BaSrSi2N4 (Cmc21)

This crystal was derived from BaSiN2 (Cmce) by replacing 50% of the Ba by Sr in an ordered pattern.

How was it computed?
We optimised the atoms and lattice with plane-wave PBEsol in VASP, keeping the symmetry. We then ran the hybrid HSE06@PBE (GPAW) on the result. For comparison we relaxed it with the machine-learned potential PET-MAD-S 1.6.

Computing times, on virtual CPUs of a shared server
Method | k-points | One run
PBEsol (VASP) | 5×5×3 | not given
GLLB-SC (GPAW) | 5×5×3 | 14 min on 2 CPUs
HSE06@PBE (GPAW) | 3×3×2 | 4.2 min on 4 CPUs
PET-MAD-S 1.6 | n/a | under 1 s on 1 CPU
One run is the wall time to compute the 16-atom cell from scratch, at fixed geometry with those k-points, plus any analysis of its bands, orbitals and charges, which differs between methods.

Where are the atoms?
The crystal is orthorhombic (Cmc21). Its primitive cell in fractional coordinates:
a, b, c = 6.253, 6.253, 7.414 Å; α, β, γ = 90°, 90°, 127.19°
N 0.6416 0.8536 0.2451
N 0.8584 0.6464 0.7451
N 0.3536 0.1416 0.7451
N 0.1464 0.3584 0.2451
N 0.5999 0.4001 0.414
N 0.1051 0.8949 0.0885
N 0.9001 0.0999 0.914
N 0.3949 0.6051 0.5885
Si 0.4457 0.5543 0.359
Si 0.0543 0.9457 0.859
Si 0.5502 0.4498 0.6408
Si 0.9498 0.0502 0.1408
Ba 0.6685 0.3315 0.0682
Ba 0.8315 0.1685 0.5682
Sr 0.3352 0.6648 0.9393
Sr 0.1648 0.8352 0.4393

What does the calculation predict?
Property | Method and value
Band gap (eV) | PBEsol gives 2.76, HSE06@PBE gives 4.11
Formation energy (eV/atom) | PBEsol gives −1.296, PET-MAD-S 1.6 gives −1.401
Volume per atom (Å³) | PBEsol gives 14.43, PET-MAD-S 1.6 gives 14.53
Bulk modulus (GPa) | PET-MAD-S 1.6 gives 104

In PBEsol the gap is indirect; the valence edge is mainly N p. GLLB-SC in the program GPAW disagrees on the band gap, giving 5.44 eV.

What is known of its stability?
At 0 K, PET-MAD-S 1.6 finds no imaginary vibration in a supercell of 64 atoms. Its PBEsol energy of mixing from BaSiN2 and SrSiN2 in the Cmce structure is +13 meV/atom.